Relaxed structures: Zr2InN

A uniaxial stress strained Zr2InN along [0001]. Positive strain is tensile. The atoms and the rest of the lattice relaxed, so that the only stress is the imposed one.

Zr2InN (P63/mmc), relaxed in rVV10 (Quantum ESPRESSO):
{"group": "P6_3/mmc", "cell": {"a": 3.317, "c": 15.012}, "sites": [["In", "2c", "1/3", "2/3", 0.25], ["N", "2a", 0, 0, 0], ["Zr", "4f", "1/3", "2/3", 0.5841]]}

Zr2InN (P63/mmc), relaxed in r2SCAN+SOC (our DFT code):
{"group": "P6_3/mmc", "cell": {"a": 3.293, "c": 14.887}, "sites": [["In", "2c", "1/3", "2/3", 0.25], ["N", "2a", 0, 0, 0], ["Zr", "4f", "1/3", "2/3", 0.5838]]}

Zr2InN (P63/mmc), relaxed in HSE06 (our DFT code):
{"group": "P6_3/mmc", "cell": {"a": 3.279, "c": 14.862}, "sites": [["In", "2c", "1/3", "2/3", 0.25], ["N", "2a", 0, 0, 0], ["Zr", "4f", "1/3", "2/3", 0.5834]]}

Zr2InN (P63/mmc), relaxed in HISS (our DFT code):
{"group": "P6_3/mmc", "cell": {"a": 3.276, "c": 14.804}, "sites": [["In", "2c", "1/3", "2/3", 0.25], ["N", "2a", 0, 0, 0], ["Zr", "4f", "1/3", "2/3", 0.5836]]}

Zr2InN (P63/mmc), -1% uniaxial strain along [0001], relaxed in r2SCAN (our DFT code):
{"group": "P6_3/mmc", "cell": {"a": 3.303, "c": 14.745}, "sites": [["In", "2c", "1/3", "2/3", 0.25], ["N", "2a", 0, 0, 0], ["Zr", "4f", "1/3", "2/3", 0.5839]]}

Zr2InN (P63/mmc), -1% uniaxial strain along [0001], relaxed in PBEsol (our DFT code):
{"group": "P6_3/mmc", "cell": {"a": 3.275, "c": 14.631}, "sites": [["In", "2c", "1/3", "2/3", 0.25], ["N", "2a", 0, 0, 0], ["Zr", "4f", "1/3", "2/3", 0.5836]]}

Zr2InN (P63/mmc), -1% uniaxial strain along [0001], relaxed in r2SCAN+SOC (our DFT code):
{"group": "P6_3/mmc", "cell": {"a": 3.303, "c": 14.738}, "sites": [["In", "2c", "1/3", "2/3", 0.25], ["N", "2a", 0, 0, 0], ["Zr", "4f", "1/3", "2/3", 0.5839]]}

Zr2InN (P63/mmc), -1% uniaxial strain along [0001], relaxed in HSE06 (our DFT code):
{"group": "P6_3/mmc", "cell": {"a": 3.289, "c": 14.714}, "sites": [["In", "2c", "1/3", "2/3", 0.25], ["N", "2a", 0, 0, 0], ["Zr", "4f", "1/3", "2/3", 0.5836]]}

Zr2InN (P63/mmc), -1% uniaxial strain along [0001], relaxed in HISS (our DFT code):
{"group": "P6_3/mmc", "cell": {"a": 3.285, "c": 14.656}, "sites": [["In", "2c", "1/3", "2/3", 0.25], ["N", "2a", 0, 0, 0], ["Zr", "4f", "1/3", "2/3", 0.5839]]}

Zr2InN (P63/mmc), -0.5% uniaxial strain along [0001], relaxed in r2SCAN (our DFT code):
{"group": "P6_3/mmc", "cell": {"a": 3.298, "c": 14.819}, "sites": [["In", "2c", "1/3", "2/3", 0.25], ["N", "2a", 0, 0, 0], ["Zr", "4f", "1/3", "2/3", 0.5838]]}

Zr2InN (P63/mmc), -0.5% uniaxial strain along [0001], relaxed in PBEsol (our DFT code):
{"group": "P6_3/mmc", "cell": {"a": 3.27, "c": 14.705}, "sites": [["In", "2c", "1/3", "2/3", 0.25], ["N", "2a", 0, 0, 0], ["Zr", "4f", "1/3", "2/3", 0.5836]]}

Zr2InN (P63/mmc), -0.5% uniaxial strain along [0001], relaxed in r2SCAN+SOC (our DFT code):
{"group": "P6_3/mmc", "cell": {"a": 3.298, "c": 14.812}, "sites": [["In", "2c", "1/3", "2/3", 0.25], ["N", "2a", 0, 0, 0], ["Zr", "4f", "1/3", "2/3", 0.5838]]}

Zr2InN (P63/mmc), -0.5% uniaxial strain along [0001], relaxed in HSE06 (our DFT code):
{"group": "P6_3/mmc", "cell": {"a": 3.284, "c": 14.789}, "sites": [["In", "2c", "1/3", "2/3", 0.25], ["N", "2a", 0, 0, 0], ["Zr", "4f", "1/3", "2/3", 0.5835]]}

Zr2InN (P63/mmc), -0.5% uniaxial strain along [0001], relaxed in HISS (our DFT code):
{"group": "P6_3/mmc", "cell": {"a": 3.281, "c": 14.73}, "sites": [["In", "2c", "1/3", "2/3", 0.25], ["N", "2a", 0, 0, 0], ["Zr", "4f", "1/3", "2/3", 0.5838]]}

Zr2InN (P63/mmc), +0.5% uniaxial strain along [0001], relaxed in r2SCAN (our DFT code):
{"group": "P6_3/mmc", "cell": {"a": 3.288, "c": 14.968}, "sites": [["In", "2c", "1/3", "2/3", 0.25], ["N", "2a", 0, 0, 0], ["Zr", "4f", "1/3", "2/3", 0.5837]]}

Zr2InN (P63/mmc), +0.5% uniaxial strain along [0001], relaxed in PBEsol (our DFT code):
{"group": "P6_3/mmc", "cell": {"a": 3.26, "c": 14.853}, "sites": [["In", "2c", "1/3", "2/3", 0.25], ["N", "2a", 0, 0, 0], ["Zr", "4f", "1/3", "2/3", 0.5835]]}

Zr2InN (P63/mmc), +0.5% uniaxial strain along [0001], relaxed in r2SCAN+SOC (our DFT code):
{"group": "P6_3/mmc", "cell": {"a": 3.288, "c": 14.961}, "sites": [["In", "2c", "1/3", "2/3", 0.25], ["N", "2a", 0, 0, 0], ["Zr", "4f", "1/3", "2/3", 0.5837]]}

Zr2InN (P63/mmc), +0.5% uniaxial strain along [0001], relaxed in HSE06 (our DFT code):
{"group": "P6_3/mmc", "cell": {"a": 3.274, "c": 14.937}, "sites": [["In", "2c", "1/3", "2/3", 0.25], ["N", "2a", 0, 0, 0], ["Zr", "4f", "1/3", "2/3", 0.5832]]}

Zr2InN (P63/mmc), +0.5% uniaxial strain along [0001], relaxed in HISS (our DFT code):
{"group": "P6_3/mmc", "cell": {"a": 3.272, "c": 14.878}, "sites": [["In", "2c", "1/3", "2/3", 0.25], ["N", "2a", 0, 0, 0], ["Zr", "4f", "1/3", "2/3", 0.5835]]}

Zr2InN (P63/mmc), +1% uniaxial strain along [0001], relaxed in r2SCAN (our DFT code):
{"group": "P6_3/mmc", "cell": {"a": 3.283, "c": 15.042}, "sites": [["In", "2c", "1/3", "2/3", 0.25], ["N", "2a", 0, 0, 0], ["Zr", "4f", "1/3", "2/3", 0.5837]]}

Zr2InN (P63/mmc), +1% uniaxial strain along [0001], relaxed in PBEsol (our DFT code):
{"group": "P6_3/mmc", "cell": {"a": 3.255, "c": 14.927}, "sites": [["In", "2c", "1/3", "2/3", 0.25], ["N", "2a", 0, 0, 0], ["Zr", "4f", "1/3", "2/3", 0.5834]]}

Zr2InN (P63/mmc), +1% uniaxial strain along [0001], relaxed in rVV10 (Quantum ESPRESSO):
{"group": "P6_3/mmc", "cell": {"a": 3.307, "c": 15.162}, "sites": [["In", "2c", "1/3", "2/3", 0.25], ["N", "2a", 0, 0, 0], ["Zr", "4f", "1/3", "2/3", 0.5839]]}

Zr2InN (P63/mmc), +1% uniaxial strain along [0001], relaxed in r2SCAN+SOC (our DFT code):
{"group": "P6_3/mmc", "cell": {"a": 3.283, "c": 15.036}, "sites": [["In", "2c", "1/3", "2/3", 0.25], ["N", "2a", 0, 0, 0], ["Zr", "4f", "1/3", "2/3", 0.5837]]}

Zr2InN (P63/mmc), +1% uniaxial strain along [0001], relaxed in HSE06 (our DFT code):
{"group": "P6_3/mmc", "cell": {"a": 3.27, "c": 15.012}, "sites": [["In", "2c", "1/3", "2/3", 0.25], ["N", "2a", 0, 0, 0], ["Zr", "4f", "1/3", "2/3", 0.5831]]}

Zr2InN (P63/mmc), +1% uniaxial strain along [0001], relaxed in HISS (our DFT code):
{"group": "P6_3/mmc", "cell": {"a": 3.267, "c": 14.953}, "sites": [["In", "2c", "1/3", "2/3", 0.25], ["N", "2a", 0, 0, 0], ["Zr", "4f", "1/3", "2/3", 0.5834]]}

Zr2InN (P63/mmc), +1% uniaxial strain along [0001], other dimensions held, relaxed in r2SCAN (our DFT code):
{"group": "P6_3/mmc", "cell": {"a": 3.293, "c": 15.042}, "sites": [["In", "2c", "1/3", "2/3", 0.25], ["N", "2a", 0, 0, 0], ["Zr", "4f", "1/3", "2/3", 0.5835]]}

Zr2InN (P63/mmc), +1% uniaxial strain along [0001], other dimensions held, relaxed in PBEsol (our DFT code):
{"group": "P6_3/mmc", "cell": {"a": 3.265, "c": 14.927}, "sites": [["In", "2c", "1/3", "2/3", 0.25], ["N", "2a", 0, 0, 0], ["Zr", "4f", "1/3", "2/3", 0.5833]]}

Zr2InN (P63/mmc), +1% uniaxial strain along [0001], other dimensions held, relaxed in r2SCAN+SOC (our DFT code):
{"group": "P6_3/mmc", "cell": {"a": 3.293, "c": 15.036}, "sites": [["In", "2c", "1/3", "2/3", 0.25], ["N", "2a", 0, 0, 0], ["Zr", "4f", "1/3", "2/3", 0.5835]]}

Zr2InN (P63/mmc), +1% uniaxial strain along [0001], other dimensions held, relaxed in HSE06 (our DFT code):
{"group": "P6_3/mmc", "cell": {"a": 3.279, "c": 15.012}, "sites": [["In", "2c", "1/3", "2/3", 0.25], ["N", "2a", 0, 0, 0], ["Zr", "4f", "1/3", "2/3", 0.583]]}

Zr2InN (P63/mmc), +1% uniaxial strain along [0001], other dimensions held, relaxed in HISS (our DFT code):
{"group": "P6_3/mmc", "cell": {"a": 3.276, "c": 14.953}, "sites": [["In", "2c", "1/3", "2/3", 0.25], ["N", "2a", 0, 0, 0], ["Zr", "4f", "1/3", "2/3", 0.5833]]}
